Relaxed structures: Si3CGe2

One point defect at a time was put into Si3CGe2: C-on-Si antisite (next to 4 Ge); Ge-on-Si antisite (next to 1 C); Ge vacancy (site 2 of 2). The perfect cell has 24 atoms. Its lattice was held, and the atoms relaxed.

A neutral C-on-Si antisite (next to 4 Ge) in Si3CGe2 (P3m1), 24-atom cell, relaxed in PBEsol (VASP):
{"group": "P3m1", "cell": {"a": 7.262, "c": 9.084}, "sites": [["C", "1a", 0, 0, 0.4095], ["C", "1b", "1/3", "2/3", 0.9994], ["C", "3d", 0.0232, 0.5116, 0.4256], ["Ge", "1b", "1/3", "2/3", 0.7726], ["Ge", "1c", "2/3", "1/3", 0.1061], ["Ge", "3d", 0.184, 0.3679, 0.0878], ["Ge", "3d", 0.333, 0.1665, 0.735], ["Si", "1a", 0, 0, 0.6205], ["Si", "1c", "2/3", "1/3", 0.3746], ["Si", "3d", 0.0116, 0.5058, 0.6363], ["Si", "3d", 0.1766, 0.3532, 0.357], ["Si", "3d", 0.3332, 0.1666, 0.9975]]}

A neutral Ge-on-Si antisite (next to 1 C) in Si3CGe2 (P3m1), 24-atom cell, relaxed in PBEsol (VASP):
{"group": "P3m1", "cell": {"a": 7.262, "c": 9.084}, "sites": [["C", "1a", 0, 0, 0.415], ["C", "3d", 0.5006, 0.0012, 0.4202], ["Ge", "1a", 0, 0, 0.6348], ["Ge", "1b", "1/3", "2/3", 0.736], ["Ge", "1c", "2/3", "1/3", 0.1046], ["Ge", "3d", 0.1672, 0.3343, 0.1006], ["Ge", "3d", 0.3416, 0.1708, 0.7395], ["Si", "1b", "1/3", "2/3", 0.9954], ["Si", "1c", "2/3", "1/3", 0.365], ["Si", "3d", 0.0008, 0.5004, 0.6288], ["Si", "3d", 0.1659, 0.3319, 0.3619], ["Si", "3d", 0.3348, 0.1674, 0.9987]]}

A neutral Ge vacancy (site 2 of 2) in Si3CGe2 (P3m1), 24-atom cell, relaxed in PBEsol (VASP):
{"group": "P3m1", "cell": {"a": 7.262, "c": 9.084}, "sites": [["C", "1c", "2/3", "1/3", 0.422], ["C", "3d", 0.1605, 0.3209, 0.4291], ["Ge", "1b", "1/3", "2/3", 0.1093], ["Ge", "3d", 0.013, 0.5065, 0.7359], ["Ge", "3d", 0.3089, 0.1544, 0.0969], ["Si", "1a", 0, 0, 0.9418], ["Si", "1b", "1/3", "2/3", 0.3767], ["Si", "1c", "2/3", "1/3", 0.6313], ["Si", "3d", 0.1277, 0.2555, 0.6385], ["Si", "3d", 0.3244, 0.1622, 0.362], ["Si", "3d", 0.5022, 0.0045, 0.9983]]}
